Relaxed structures: YNiAl3

A uniaxial stress strained YNiAl3 along [010]. Positive strain is tensile. Indices refer to the conventional cell of the ordered crystal (Pnma). The atoms and the rest of the lattice relaxed, so that the only stress is the imposed one.

YNiAl3 (Pnma), -0.75% uniaxial strain along [010], relaxed in r2SCAN (VASP):
{"group": "Pnma", "cell": {"a": 8.124, "b": 3.996, "c": 10.63}, "sites": [["Al", "4c", 0.0539, 0.25, 0.5833], ["Al", "4c", 0.1143, 0.75, 0.7832], ["Al", "4c", 0.1438, 0.75, 0.2232], ["Ni", "4c", 0.1078, 0.25, 0.3577], ["Y", "4c", 0.1859, 0.25, 0.0085]]}

YNiAl3 (Pnma), -0.75% uniaxial strain along [010], relaxed in PBEsol (VASP):
{"group": "Pnma", "cell": {"a": 8.092, "b": 3.986, "c": 10.58}, "sites": [["Al", "4c", 0.055, 0.25, 0.583], ["Al", "4c", 0.1142, 0.75, 0.7859], ["Al", "4c", 0.1438, 0.75, 0.2219], ["Ni", "4c", 0.1067, 0.25, 0.3571], ["Y", "4c", 0.1858, 0.25, 0.0087]]}

YNiAl3 (Pnma), +0.75% uniaxial strain along [010], relaxed in r2SCAN (VASP):
{"group": "Pnma", "cell": {"a": 8.106, "b": 4.056, "c": 10.579}, "sites": [["Al", "4c", 0.0544, 0.25, 0.5831], ["Al", "4c", 0.1156, 0.75, 0.7843], ["Al", "4c", 0.1433, 0.75, 0.223], ["Ni", "4c", 0.106, 0.25, 0.3569], ["Y", "4c", 0.1865, 0.25, 0.0093]]}

YNiAl3 (Pnma), +0.75% uniaxial strain along [010], relaxed in PBEsol (VASP):
{"group": "Pnma", "cell": {"a": 8.072, "b": 4.046, "c": 10.527}, "sites": [["Al", "4c", 0.0555, 0.25, 0.5828], ["Al", "4c", 0.1157, 0.75, 0.7871], ["Al", "4c", 0.1431, 0.75, 0.2217], ["Ni", "4c", 0.1046, 0.25, 0.3563], ["Y", "4c", 0.1865, 0.25, 0.0095]]}

YNiAl3 (Pnma), +1.5% uniaxial strain along [010], relaxed in r2SCAN (VASP):
{"group": "Pnma", "cell": {"a": 8.097, "b": 4.086, "c": 10.554}, "sites": [["Al", "4c", 0.0546, 0.25, 0.583], ["Al", "4c", 0.1163, 0.75, 0.7848], ["Al", "4c", 0.143, 0.75, 0.2228], ["Ni", "4c", 0.1051, 0.25, 0.3565], ["Y", "4c", 0.1867, 0.25, 0.0097]]}

YNiAl3 (Pnma), +1.5% uniaxial strain along [010], relaxed in PBEsol (VASP):
{"group": "Pnma", "cell": {"a": 8.062, "b": 4.077, "c": 10.502}, "sites": [["Al", "4c", 0.0557, 0.25, 0.5827], ["Al", "4c", 0.1164, 0.75, 0.7877], ["Al", "4c", 0.1427, 0.75, 0.2216], ["Ni", "4c", 0.1035, 0.25, 0.3559], ["Y", "4c", 0.1868, 0.25, 0.0099]]}

YNiAl3 (Pnma), +1.5% uniaxial strain along [010], other dimensions held, relaxed in r2SCAN (VASP):
{"group": "Pnma", "cell": {"a": 8.114, "b": 4.086, "c": 10.604}, "sites": [["Al", "4c", 0.0544, 0.25, 0.5829], ["Al", "4c", 0.1162, 0.75, 0.7847], ["Al", "4c", 0.143, 0.75, 0.2232], ["Ni", "4c", 0.1051, 0.25, 0.3567], ["Y", "4c", 0.1869, 0.25, 0.0097]]}

YNiAl3 (Pnma), +1.5% uniaxial strain along [010], other dimensions held, relaxed in PBEsol (VASP):
{"group": "Pnma", "cell": {"a": 8.082, "b": 4.077, "c": 10.553}, "sites": [["Al", "4c", 0.0554, 0.25, 0.5826], ["Al", "4c", 0.1162, 0.75, 0.7875], ["Al", "4c", 0.1429, 0.75, 0.222], ["Ni", "4c", 0.1037, 0.25, 0.3561], ["Y", "4c", 0.1869, 0.25, 0.01]]}
